Relaxed structures: Ti2NbMoSi4

In Ti2NbMoSi4, every Nb atom was replaced by V, Hf or Ta. Each began in the structure of Ti2NbMoSi4, and the atoms and the lattice relaxed within its symmetry.

Ti2NbMoSi4 (Pmm2), relaxed in MS2 (VASP):
{"group": "Pmm2", "cell": {"a": 3.164, "b": 8.031, "c": 4.688}, "sites": [["Mo", "1b", 0, 0.5, 0.9826], ["Nb", "1a", 0, 0, 0.9888], ["Si", "2g", 0, 0.2506, 0.6066], ["Si", "2h", 0.5, 0.257, 0.1213], ["Ti", "1c", 0.5, 0, 0.4888], ["Ti", "1d", 0.5, 0.5, 0.4902]]}

Ti2NbMoSi4 (Pmm2), relaxed in vdW-DF-cx (SIESTA):
{"group": "Pmm2", "cell": {"a": 3.223, "b": 7.975, "c": 4.636}, "sites": [["Mo", "1b", 0, 0.5, 0.9899], ["Nb", "1a", 0, 0, 0.9952], ["Si", "2g", 0, 0.2499, 0.5959], ["Si", "2h", 0.5, 0.2558, 0.1165], ["Ti", "1c", 0.5, 0, 0.4958], ["Ti", "1d", 0.5, 0.5, 0.5003]]}

Ti2VMoSi4 (Pmm2), relaxed in PBE (VASP) (doubtful):
{"group": "Pmm2", "cell": {"a": 3.012, "b": 8.058, "c": 4.763}, "sites": [["Mo", "1b", 0, 0.5, 0.9763], ["Si", "2g", 0, 0.2483, 0.6329], ["Si", "2h", 0.5, 0.2482, 0.1183], ["Ti", "1c", 0.5, 0, 0.4764], ["Ti", "1d", 0.5, 0.5, 0.475], ["V", "1a", 0, 0, 0.9758]]}

Ti2VMoSi4 (Pmm2), relaxed in vdW-DF-cx (SIESTA):
{"group": "Pmm2", "cell": {"a": 3.016, "b": 8.061, "c": 4.697}, "sites": [["Mo", "1b", 0, 0.5, 0.9787], ["Si", "2g", 0, 0.2481, 0.6291], ["Si", "2h", 0.5, 0.2475, 0.117], ["Ti", "1c", 0.5, 0, 0.4797], ["Ti", "1d", 0.5, 0.5, 0.4773], ["V", "1a", 0, 0, 0.9781]]}

Ti2HfMoSi4 (Pmm2), unstable to distortion according to a learned potential, relaxed in PBE (VASP) (doubtful):
{"group": "Pmm2", "cell": {"a": 3.075, "b": 8.239, "c": 4.941}, "sites": [["Hf", "1a", 0, 0, 0.98], ["Mo", "1b", 0, 0.5, 0.9738], ["Si", "2g", 0, 0.2532, 0.6152], ["Si", "2h", 0.5, 0.2658, 0.1315], ["Ti", "1c", 0.5, 0, 0.4735], ["Ti", "1d", 0.5, 0.5, 0.4852]]}

Ti2HfMoSi4 (Pmm2), unstable to distortion according to a learned potential, relaxed in vdW-DF-cx (SIESTA):
{"group": "Pmm2", "cell": {"a": 3.053, "b": 8.261, "c": 4.901}, "sites": [["Hf", "1a", 0, 0, 0.9801], ["Mo", "1b", 0, 0.5, 0.9746], ["Si", "2g", 0, 0.2531, 0.6159], ["Si", "2h", 0.5, 0.2649, 0.1303], ["Ti", "1c", 0.5, 0, 0.474], ["Ti", "1d", 0.5, 0.5, 0.4848]]}

Ti2TaMoSi4 (Pmm2), relaxed in MS2 (VASP):
{"group": "Pmm2", "cell": {"a": 3.0, "b": 8.12, "c": 4.872}, "sites": [["Mo", "1b", 0, 0.5, 0.9733], ["Si", "2g", 0, 0.2521, 0.626], ["Si", "2h", 0.5, 0.2579, 0.129], ["Ta", "1a", 0, 0, 0.9733], ["Ti", "1c", 0.5, 0, 0.4731], ["Ti", "1d", 0.5, 0.5, 0.4764]]}

Ti2TaMoSi4 (Pmm2), relaxed in vdW-DF-cx (SIESTA):
{"group": "Pmm2", "cell": {"a": 3.012, "b": 8.153, "c": 4.87}, "sites": [["Mo", "1b", 0, 0.5, 0.974], ["Si", "2g", 0, 0.2522, 0.6238], ["Si", "2h", 0.5, 0.258, 0.1296], ["Ta", "1a", 0, 0, 0.9734], ["Ti", "1c", 0.5, 0, 0.4732], ["Ti", "1d", 0.5, 0.5, 0.4784]]}
